Computed properties of CaZnGa4O8 (F-43m)

CaZnGa4O8 was modelled from ZnGa2O4 (Fd-3m) by replacing 50% of the Zn by Ca in an ordered pattern.

r2SCAN: meta-GGA DFT (VASP), gave the structure
HSE06: hybrid DFT (VASP), at the r2SCAN geometry

Computing times, on virtual CPUs of a shared Intel Xeon server
Method | k-points | One run
r2SCAN (VASP) | 5×5×5 | not given
TASK (GPAW) | 5×5×5 | 6.6 min on 2 CPUs
TASK (VASP) | 5×5×5 | not given
PBE0 (VASP) | 3×3×3 | not given
HSE06 (VASP) | 3×3×3 | not given
HSE06+BSE (VASP) | 5×5×5 | not given
One run is the wall time to compute the 14-atom cell from scratch, at fixed geometry with those k-points, plus any analysis of its bands, orbitals and charges, which differs between methods. The time of a method with +BSE in its name includes its semilocal bands and screening, but not the run whose gap it borrows.

For the thermal conductivity, force constants were fitted to randomly displaced supercells, with k-meshes of their own, for the phonons' Boltzmann equation with three-phonon, four-phonon and isotope scattering. The crystal is perfect, ordered and at its 0 K volume, and conduction and scattering by electrons are left out. With r2SCAN or PBEsol, half of about 90 measured crystals came within a fifth and nine in ten within a factor of 2, not counting the softest and most anharmonic, for which no value is given. Heat that tunnels between modes is added, by Wigner's formula. Where no program gave Born charges under r2SCAN, PBEsol's were used, which in eleven tests changed a value by up to 4%. A random alloy can conduct several times less than an ordered one, and tens of times less if its masses differ widely. A learned potential lacks long-range dipole forces, and is typically 10 to 25% from DFT.

The crystal is cubic (F-43m). Its primitive cell in POSCAR format:
CaZnGa4O8
1.0
0 4.2705 4.2705
4.2705 0 4.2705
4.2705 4.2705 0
O Ca Zn Ga
8 1 1 4
Direct
0.8934 0.8934 0.8934
0.3629 0.3629 0.3629
0.9112 0.3629 0.3629
0.3198 0.8934 0.8934
0.8934 0.8934 0.3198
0.3629 0.3629 0.9112
0.3629 0.9112 0.3629
0.8934 0.3198 0.8934
0.75 0.75 0.75
0.5 0.5 0.5
0.1239 0.1239 0.1239
0.6283 0.1239 0.1239
0.1239 0.1239 0.6283
0.1239 0.6283 0.1239

Property | Method and value
Band gap (eV) | r2SCAN gives 3.11, HSE06 gives 4.23
Formation energy (eV/atom) | r2SCAN gives −2.199
Volume per atom (Å³) | r2SCAN gives 11.13
Mean lattice thermal conductivity at 300 K (W/(m K)) | r2SCAN gives 7.59

In r2SCAN the gap is indirect; the valence edge is mainly O p. Excitons were added by the Bethe-Salpeter equation (HSE06+BSE, in VASP), on r2SCAN bands moved rigidly to the gap of HSE06. The equation's k-mesh and limited bands can put its refractive index 5% off, or 10% near the absorption edge. HSE06's gap is often 1 to 3 eV too narrow in a wide-gap crystal, and about 1 eV in a thin film, which puts the excitons too low by as much, and an index up to 15% too high. In HSE06+BSE, the mean refractive index at 589 nm is 2.00.

At 0 K, PBEsol in the program VASP finds no imaginary vibration at the zone centre. Its r2SCAN energy of mixing from ZnGa2O4 and CaGa2O4 in the Fd-3m structure is +17 meV/atom.